Relaxed structures: SnBr2

A uniaxial stress strained SnBr2 along [100]. Positive strain is tensile. The atoms and the rest of the lattice relaxed, so that the only stress is the imposed one.

SnBr2 (C2/m), -1.5% uniaxial strain along [100], relaxed in r2SCAN+rVV10 (our DFT code):
{"group": "C2/m", "cell": {"a": 12.956, "b": 4.272, "c": 10.114, "beta": 91.68}, "sites": [["Br", "4i", 0.0767, 0, 0.7241], ["Br", "4i", 0.1415, 0.5, 0.4403], ["Br", "4i", 0.1481, 0.5, 0.0744], ["Sn", "2a", 0, 0, 0], ["Sn", "4i", 0.2326, 0.5, 0.695]]}

SnBr2 (C2/m), -1.5% uniaxial strain along [100], relaxed in rVV10 (our DFT code):
{"group": "C2/m", "cell": {"a": 13.087, "b": 4.318, "c": 10.188, "beta": 92.07}, "sites": [["Br", "4i", 0.0736, 0, 0.7225], ["Br", "4i", 0.1395, 0.5, 0.4366], ["Br", "4i", 0.1511, 0.5, 0.0729], ["Sn", "2a", 0, 0, 0], ["Sn", "4i", 0.2327, 0.5, 0.6966]]}

SnBr2 (C2/m), -1.5% uniaxial strain along [100], relaxed in LDA (CP2K):
{"group": "C2/m", "cell": {"a": 12.907, "b": 4.233, "c": 9.6, "beta": 92.1}, "sites": [["Br", "4i", 0.0696, 0, 0.7116], ["Br", "4i", 0.1433, 0.5, 0.429], ["Br", "4i", 0.1524, 0.5, 0.0603], ["Sn", "2a", 0, 0, 0], ["Sn", "4i", 0.2276, 0.5, 0.7032]]}

SnBr2 (C2/m), -0.75% uniaxial strain along [100], relaxed in r2SCAN+rVV10 (our DFT code):
{"group": "C2/m", "cell": {"a": 13.055, "b": 4.266, "c": 10.071, "beta": 91.78}, "sites": [["Br", "4i", 0.0767, 0, 0.7234], ["Br", "4i", 0.1423, 0.5, 0.4393], ["Br", "4i", 0.1479, 0.5, 0.0728], ["Sn", "2a", 0, 0, 0], ["Sn", "4i", 0.2317, 0.5, 0.6957]]}

SnBr2 (C2/m), -0.75% uniaxial strain along [100], relaxed in rVV10 (our DFT code):
{"group": "C2/m", "cell": {"a": 13.187, "b": 4.313, "c": 10.137, "beta": 92.17}, "sites": [["Br", "4i", 0.0735, 0, 0.7215], ["Br", "4i", 0.1403, 0.5, 0.4355], ["Br", "4i", 0.1509, 0.5, 0.0712], ["Sn", "2a", 0, 0, 0], ["Sn", "4i", 0.2317, 0.5, 0.6975]]}

SnBr2 (C2/m), -0.75% uniaxial strain along [100], relaxed in LDA (CP2K):
{"group": "C2/m", "cell": {"a": 13.005, "b": 4.224, "c": 9.566, "beta": 92.2}, "sites": [["Br", "4i", 0.0694, 0, 0.7107], ["Br", "4i", 0.1442, 0.5, 0.4277], ["Br", "4i", 0.1521, 0.5, 0.0589], ["Sn", "2a", 0, 0, 0], ["Sn", "4i", 0.2266, 0.5, 0.7038]]}

SnBr2 (C2/m), +0.75% uniaxial strain along [100], relaxed in r2SCAN+rVV10 (our DFT code):
{"group": "C2/m", "cell": {"a": 13.252, "b": 4.256, "c": 9.984, "beta": 91.93}, "sites": [["Br", "4i", 0.0765, 0, 0.7216], ["Br", "4i", 0.144, 0.5, 0.4371], ["Br", "4i", 0.1476, 0.5, 0.0695], ["Sn", "2a", 0, 0, 0], ["Sn", "4i", 0.2297, 0.5, 0.6972]]}

SnBr2 (C2/m), +0.75% uniaxial strain along [100], relaxed in rVV10 (our DFT code):
{"group": "C2/m", "cell": {"a": 13.386, "b": 4.306, "c": 10.027, "beta": 92.33}, "sites": [["Br", "4i", 0.0728, 0, 0.7188], ["Br", "4i", 0.1424, 0.5, 0.4326], ["Br", "4i", 0.1506, 0.5, 0.0669], ["Sn", "2a", 0, 0, 0], ["Sn", "4i", 0.2292, 0.5, 0.6993]]}

SnBr2 (C2/m), +0.75% uniaxial strain along [100], relaxed in LDA (CP2K):
{"group": "C2/m", "cell": {"a": 13.201, "b": 4.206, "c": 9.506, "beta": 92.36}, "sites": [["Br", "4i", 0.0691, 0, 0.709], ["Br", "4i", 0.1459, 0.5, 0.4255], ["Br", "4i", 0.1516, 0.5, 0.0562], ["Sn", "2a", 0, 0, 0], ["Sn", "4i", 0.2247, 0.5, 0.7048]]}

SnBr2 (C2/m), +1.5% uniaxial strain along [100], relaxed in r2SCAN+rVV10 (our DFT code):
{"group": "C2/m", "cell": {"a": 13.351, "b": 4.25, "c": 9.942, "beta": 91.99}, "sites": [["Br", "4i", 0.0763, 0, 0.7207], ["Br", "4i", 0.1449, 0.5, 0.436], ["Br", "4i", 0.1474, 0.5, 0.0678], ["Sn", "2a", 0, 0, 0], ["Sn", "4i", 0.2287, 0.5, 0.6979]]}

SnBr2 (C2/m), +1.5% uniaxial strain along [100], relaxed in rVV10 (our DFT code):
{"group": "C2/m", "cell": {"a": 13.486, "b": 4.302, "c": 9.975, "beta": 92.41}, "sites": [["Br", "4i", 0.0723, 0, 0.7173], ["Br", "4i", 0.1435, 0.5, 0.4311], ["Br", "4i", 0.1504, 0.5, 0.0648], ["Sn", "2a", 0, 0, 0], ["Sn", "4i", 0.2279, 0.5, 0.7001]]}

SnBr2 (C2/m), +1.5% uniaxial strain along [100], relaxed in LDA (CP2K):
{"group": "C2/m", "cell": {"a": 13.3, "b": 4.196, "c": 9.482, "beta": 92.42}, "sites": [["Br", "4i", 0.0689, 0, 0.7083], ["Br", "4i", 0.1468, 0.5, 0.4246], ["Br", "4i", 0.1513, 0.5, 0.0551], ["Sn", "2a", 0, 0, 0], ["Sn", "4i", 0.2238, 0.5, 0.7051]]}

SnBr2 (C2/m), +1.5% uniaxial strain along [100], other dimensions held, relaxed in r2SCAN+rVV10 (our DFT code):
{"group": "C2/m", "cell": {"a": 13.351, "b": 4.261, "c": 10.027, "beta": 91.89}, "sites": [["Br", "4i", 0.0778, 0, 0.7228], ["Br", "4i", 0.1445, 0.5, 0.4377], ["Br", "4i", 0.1466, 0.5, 0.07], ["Sn", "2a", 0, 0, 0], ["Sn", "4i", 0.2296, 0.5, 0.6964]]}

SnBr2 (C2/m), +1.5% uniaxial strain along [100], other dimensions held, relaxed in rVV10 (our DFT code):
{"group": "C2/m", "cell": {"a": 13.486, "b": 4.31, "c": 10.084, "beta": 92.28}, "sites": [["Br", "4i", 0.0741, 0, 0.7202], ["Br", "4i", 0.1429, 0.5, 0.4333], ["Br", "4i", 0.1497, 0.5, 0.0678], ["Sn", "2a", 0, 0, 0], ["Sn", "4i", 0.2293, 0.5, 0.6984]]}

SnBr2 (C2/m), +1.5% uniaxial strain along [100], other dimensions held, relaxed in LDA (CP2K):
{"group": "C2/m", "cell": {"a": 13.3, "b": 4.215, "c": 9.534, "beta": 92.33}, "sites": [["Br", "4i", 0.07, 0, 0.7097], ["Br", "4i", 0.1468, 0.5, 0.4255], ["Br", "4i", 0.1508, 0.5, 0.056], ["Sn", "2a", 0, 0, 0], ["Sn", "4i", 0.2243, 0.5, 0.7043]]}
